Relaxed structures: Au5Ag4Ge

Films of Au5Ag4Ge with (101) faces were cut to different thicknesses. Each has the bulk's composition, and bare surfaces. Indices refer to the conventional cell of the ordered crystal (P4/mmm). The in-plane lattice was held at the bulk's, and all atoms relaxed.

The (101) surface of Au5Ag4Ge (P4/mmm), 5.7 Å film, relaxed in r2SCAN:
20
Lattice="20.8055 0 0 0 2.9182 0 0 0 18.1543" pbc="T T F"
Au 4.779 1.459 6.22
Ag 7.2 0 6.304
Au 13.477 1.459 7.49
Ag 2.732 0 7.595
Ge 11.298 0 7.841
Au 0.322 1.459 7.75
Ag 18.718 0 7.992
Au 8.917 1.459 7.951
Au 16.315 1.459 8.002
Ag 5.498 0 8.516
Ag 14.483 0 9.639
Ag 1.263 0 10.163
Au 3.665 1.459 10.152
Au 11.064 1.459 10.203
Ge 8.683 0 10.313
Au 19.659 1.459 10.404
Ag 17.249 0 10.56
Au 6.504 1.459 10.665
Ag 12.781 0 11.85
Au 15.202 1.459 11.934

The (101) surface of Au5Ag4Ge (P4/mmm), 5.7 Å film, relaxed in PBEsol:
20
Lattice="20.5227 0 0 0 2.8891 0 0 0 18.1543" pbc="T T F"
Ag 7.123 0 6.244
Au 4.727 1.445 6.285
Au 13.27 1.445 7.432
Ag 2.745 0 7.682
Ge 11.086 0 7.794
Au 0.333 1.445 7.811
Ag 18.442 0 7.988
Au 8.715 1.445 8.003
Au 16.036 1.445 8.052
Ag 5.577 0 8.526
Ag 14.132 0 9.628
Au 3.674 1.445 10.102
Ag 1.267 0 10.166
Au 10.994 1.445 10.151
Au 19.376 1.445 10.343
Ge 8.624 0 10.36
Ag 16.964 0 10.472
Au 6.44 1.445 10.722
Ag 12.586 0 11.911
Au 14.982 1.445 11.869

The (101) surface of Au5Ag4Ge (P4/mmm), 8.6 Å film, relaxed in r2SCAN:
30
Lattice="20.8055 0 0 0 2.9182 0 0 0 21.0147" pbc="T T F"
Au 12.476 1.459 6.381
Ag 2.095 0 6.714
Au 16.497 1.459 7.184
Ag 6.171 0 7.271
Ge 10.448 0 7.401
Au 20.692 1.459 7.663
Ag 14.227 0 8.079
Au 3.972 1.459 8.237
Ag 18.431 0 8.645
Au 8.211 1.459 8.559
Au 11.887 1.459 9.35
Ag 1.68 0 9.505
Au 16.012 1.459 9.931
Ag 5.834 0 10.041
Ge 9.784 0 10.507
Au 20.187 1.459 10.507
Ag 13.735 0 10.973
Au 3.556 1.459 11.083
Ag 17.888 0 11.51
Au 7.681 1.459 11.665
Ag 1.137 0 12.37
Au 11.357 1.459 12.456
Au 15.596 1.459 12.778
Ag 5.341 0 12.935
Au 19.682 1.459 13.352
Ge 9.12 0 13.614
Ag 13.398 0 13.744
Au 3.071 1.459 13.831
Ag 17.473 0 14.3
Au 7.093 1.459 14.634

The (101) surface of Au5Ag4Ge (P4/mmm), 8.6 Å film, relaxed in PBEsol:
30
Lattice="20.5227 0 0 0 2.8891 0 0 0 21.0147" pbc="T T F"
Au 12.275 1.445 6.462
Ag 2.043 0 6.731
Au 16.254 1.445 7.203
Ag 6.052 0 7.271
Ge 10.246 0 7.451
Au 20.385 1.445 7.697
Ag 14.025 0 8.127
Au 3.886 1.445 8.264
Au 8.052 1.445 8.603
Ag 18.155 0 8.676
Au 11.74 1.445 9.38
Ag 1.646 0 9.496
Au 15.809 1.445 9.932
Ag 5.737 0 10.017
Ge 9.651 0 10.507
Au 19.913 1.445 10.507
Ag 13.566 0 10.998
Au 3.494 1.445 11.083
Ag 17.656 0 11.519
Au 7.562 1.445 11.635
Ag 1.147 0 12.339
Au 11.25 1.445 12.412
Au 15.416 1.445 12.751
Ag 5.278 0 12.888
Au 19.441 1.445 13.318
Ge 9.057 0 13.564
Ag 13.251 0 13.744
Au 3.048 1.445 13.811
Ag 17.26 0 14.284
Au 7.028 1.445 14.552

The (101) surface of Au5Ag4Ge (P4/mmm), 11.4 Å film, relaxed in r2SCAN:
40
Lattice="20.8055 0 0 0 2.9182 0 0 0 23.8751" pbc="T T F"
Au 13.458 1.459 6.188
Ag 2.108 0 6.699
Ge 11.327 0 7.044
Au 16.221 1.459 7.207
Ag 6.525 0 7.3
Au 8.92 1.459 7.627
Au 20.668 1.459 7.689
Au 4.152 1.459 8.041
Ag 14.127 0 8.513
Ag 18.315 0 8.606
Ag 1.711 0 9.419
Au 11.742 1.459 9.449
Ag 5.787 0 9.935
Ge 9.394 0 9.948
Au 16.1 1.459 10.047
Au 20.13 1.459 10.486
Au 3.529 1.459 11.053
Ag 13.688 0 11.2
Au 7.766 1.459 11.543
Ag 17.956 0 11.669
Ag 1.2 0 12.206
Au 11.39 1.459 12.333
Ag 5.468 0 12.675
Au 15.627 1.459 12.822
Au 19.831 1.459 13.389
Au 3.056 1.459 13.828
Ge 9.762 0 13.927
Ag 13.37 0 13.94
Au 7.415 1.459 14.426
Ag 17.446 0 14.456
Ag 0.841 0 15.269
Ag 5.029 0 15.362
Au 15.004 1.459 15.834
Au 10.236 1.459 16.249
Au 19.294 1.459 16.186
Ag 12.632 0 16.575
Au 2.935 1.459 16.668
Ge 7.829 0 16.831
Ag 17.048 0 17.176
Au 5.698 1.459 17.687

The (101) surface of Au5Ag4Ge (P4/mmm), 11.4 Å film, relaxed in PBEsol:
40
Lattice="20.5227 0 0 0 2.8891 0 0 0 23.8751" pbc="T T F"
Au 13.396 1.445 6.094
Ag 2.261 0 6.879
Ge 11.217 0 6.883
Au 16.103 1.445 7.192
Ag 6.548 0 7.502
Au 8.942 1.445 7.628
Au 20.52 1.445 7.801
Au 4.224 1.445 8.32
Ag 13.994 0 8.4
Ag 18.147 0 8.631
Au 11.62 1.445 9.241
Ag 1.783 0 9.545
Ge 9.274 0 10.018
Au 15.892 1.445 9.986
Ag 5.928 0 10.149
Au 19.9 1.445 10.529
Ag 13.449 0 11.045
Au 3.594 1.445 11.172
Ag 17.687 0 11.615
Au 7.818 1.445 11.834
Au 11.078 1.445 12.041
Ag 1.209 0 12.261
Au 15.302 1.445 12.703
Ag 5.446 0 12.83
Au 19.519 1.445 13.346
Ag 12.968 0 13.726
Ge 9.622 0 13.857
Au 3.004 1.445 13.889
Ag 17.113 0 14.33
Au 7.276 1.445 14.634
Ag 0.749 0 15.244
Ag 4.902 0 15.475
Au 14.671 1.445 15.555
Au 18.898 1.445 16.074
Au 9.953 1.445 16.247
Ag 12.348 0 16.373
Au 2.793 1.445 16.683
Ge 7.679 0 16.992
Ag 16.634 0 16.996
Au 5.5 1.445 17.781
